Relaxed structures: Cu3PSe4

In Cu3PSe4, one Cu atom in 12 (site 2 of 2) was replaced by Mn or Co. All runs used one cell of 32 atoms, in which the atoms and the lattice relaxed.

Mn substituting for Cu (site 2 of 2) in Cu3PSe4 (Pmn21), 1 in 12, spin-polarized, relaxed in r2SCAN:
32
Lattice="0.0071 6.6957 6.4706 0.0021 -6.6871 6.4614 7.6832 -0.0014 -6.4602" pbc="T T T"
Se 7.63 -0.999 -4.01
P 7.65 1.113 -3.211
Se 5.751 -2.263 -0.655
Se 3.88 1.006 -0.711
Cu 7.614 5.697 0.04
Cu 5.723 -4.567 0.08
P 3.891 -1.13 0.062
Cu 5.782 2.235 0.09
Se 3.855 -1.182 2.335
Se 7.626 -0.907 2.376
Se 1.845 2.161 2.414
Se 5.794 -4.483 2.473
Se 5.849 2.304 2.48
Se 3.832 5.486 2.569
Cu 1.878 -2.172 3.248
Cu 3.886 1.058 3.195
Cu 3.833 -5.661 3.341
Cu 5.814 -2.214 3.252
P 7.687 1.198 3.259
Mn 1.841 4.482 3.421
Cu 5.777 4.512 3.449
Se 0.007 -5.484 5.533
Se 0.009 1.208 5.531
Se 1.994 -2.228 5.638
Se 5.74 -2.236 5.635
Se 3.859 0.996 5.593
Se 1.961 4.453 5.908
Cu 0.062 -1.015 6.417
Cu 1.954 -4.47 6.477
P 3.87 -1.127 6.451
Cu 1.978 2.11 6.556
Se 1.89 2.234 8.951

Mn substituting for Cu (site 2 of 2) in Cu3PSe4 (Pmn21), 1 in 12, spin-polarized, relaxed in PBEsol:
32
Lattice="0.0155 6.6542 6.3771 0.0019 -6.6311 6.353 7.6396 -0.0037 -6.3545" pbc="T T T"
Se 7.6 -1.015 -3.948
P 7.617 1.111 -3.145
Se 5.731 -2.247 -0.689
Se 3.865 1.009 -0.74
P 3.86 -1.131 0.047
Cu 7.621 5.653 0.045
Cu 5.699 -4.503 0.081
Cu 5.742 2.19 0.097
Se 3.846 -1.175 2.338
Se 5.75 -4.417 2.441
Se 7.596 -0.94 2.371
Se 1.896 2.159 2.394
Se 3.813 5.482 2.434
Se 5.778 2.278 2.455
Cu 3.8 -5.587 3.235
Cu 5.784 -2.186 3.248
Cu 1.879 -2.129 3.227
Cu 3.865 1.032 3.199
P 7.653 1.201 3.222
Mn 1.851 4.441 3.275
Cu 5.741 4.492 3.339
Se 0.008 -5.433 5.489
Se 0.012 1.186 5.5
Se 1.956 -2.222 5.591
Se 5.735 -2.22 5.607
Se 3.837 1.022 5.574
Se 1.929 4.428 5.696
Cu 0.038 -1.02 6.347
Cu 1.963 -4.46 6.38
P 3.843 -1.122 6.378
Cu 1.948 2.158 6.442
Se 1.898 2.274 8.807

Co substituting for Cu (site 2 of 2) in Cu3PSe4 (Pmn21), 1 in 12, spin-polarized, relaxed in r2SCAN:
32
Lattice="0.0148 6.6411 6.3856 0.014 -6.6669 6.4122 7.6485 0.0134 -6.3815" pbc="T T T"
P 7.65 1.162 -3.171
Se 7.652 1.207 -0.894
Se 3.83 0.979 -0.752
Se 5.699 -2.242 -0.712
Cu 5.724 -4.508 0.114
P 3.856 -1.131 0.056
Cu 5.716 2.179 0.098
Se 3.861 -1.161 2.327
Se 3.781 5.367 2.343
Se 0.017 -0.969 2.413
Se 5.771 -4.462 2.495
Se 5.819 2.247 2.476
Se 1.839 2.321 2.471
Cu 3.801 1.076 3.195
P 7.663 1.139 3.236
Cu 3.822 -5.726 3.255
Cu 1.914 -2.163 3.268
Cu 5.808 -2.183 3.271
Cu 5.787 4.517 3.294
Co 1.832 4.574 3.374
Se 0.024 -5.471 5.513
Se 2 -2.247 5.647
Se 3.856 0.958 5.607
Se 5.714 -2.243 5.66
Se 2.013 4.363 5.733
P 3.851 -1.155 6.417
Cu 0.023 -1.029 6.357
Cu 0.026 5.616 6.381
Cu 1.955 -4.49 6.512
Cu 1.963 2.074 6.512
Se 0.031 -1.007 8.757
Se 1.892 2.195 8.881

Co substituting for Cu (site 2 of 2) in Cu3PSe4 (Pmn21), 1 in 12, spin-polarized, relaxed in PBEsol:
32
Lattice="0.0229 6.6349 6.3619 0.0026 -6.5972 6.3223 7.5863 -0.0071 -6.3267" pbc="T T T"
Se 7.572 -1.008 -3.936
P 7.574 1.123 -3.131
Se 3.836 1.012 -0.755
Se 7.595 1.18 -0.841
Se 5.671 -2.227 -0.699
P 3.811 -1.109 0.043
Cu 5.664 -4.473 0.086
Cu 5.695 2.196 0.113
Se 3.85 -1.129 2.335
Se 5.689 -4.413 2.444
Se 1.861 2.307 2.424
Se 3.711 5.401 2.43
Se 5.733 2.283 2.464
Cu 3.744 -5.615 3.193
Cu 5.786 -2.164 3.221
Cu 1.904 -2.113 3.221
Cu 3.778 1.083 3.186
P 7.592 1.163 3.22
Co 1.83 4.432 3.29
Cu 5.696 4.513 3.305
Se 0.023 -5.401 5.474
Se 1.965 -2.215 5.577
Se 5.691 -2.189 5.591
Se 3.816 1.015 5.568
Se 1.956 4.4 5.588
Cu 0.034 -1.017 6.332
Cu 1.961 -4.443 6.402
P 3.814 -1.114 6.371
Cu 1.938 2.166 6.431
Cu 0.033 5.617 6.368
Se 0.097 -1.042 8.699
Se 1.874 2.274 8.786
